Crystal record: CdHgSTe (R3m)

The starting structure is that of CdTe (F-43m), with half of the Te replaced by S and half of the Cd replaced by Hg in one ordered arrangement.

How was it computed?
Structure relaxed by PBEsol in the program GPAW. Relaxed separately: the machine-learned potential MACE-MPA-0.

Computing times, on virtual CPUs of a shared server
Method | k-points | One run
PBEsol (GPAW) | 7×7×7 | 1.8 min on 2 CPUs
MACE-MPA-0 | n/a | under 1 s on 1 CPU
One run is the wall time to compute the 4-atom cell from scratch, at fixed geometry with those k-points, plus any analysis of its bands, orbitals and charges, which differs between methods.

The formation energy's elemental references include the S8 molecule.

Where are the atoms?
{"space_group": "R3m (No. 160, hexagonal axes)", "abc_angstrom": [4.371, 4.371, 21.422], "angles": [90, 90, 120], "sites": [["S", "3a", 0, 0, 0.3749], ["Cd", "3a", 0, 0, 0.4917], ["Te", "3a", 0, 0, 0.8763], ["Hg", "3a", 0, 0, 0.0071]]}

Cd has 1 S at 2.50 and 3 Te at 2.75 Å; Hg has 3 S at 2.63 and 1 Te at 2.80 Å.

What does the calculation predict?
Method | Formation energy (eV/atom) | Volume per atom (Å³) | Bulk modulus (GPa) | Highest TO phonon at Γ (cm⁻¹)
PBEsol | −0.290 | 29.54 | 48 | 259
MACE-MPA-0 | −0.298 | 31.88 | 38 | 222

It has no band gap in PBEsol. The force field Stillinger-Weber disagrees on the highest TO phonon at Γ, giving 328 cm⁻¹.

What is known of its stability?
At 0 K, PBEsol finds no imaginary vibration at the zone centre.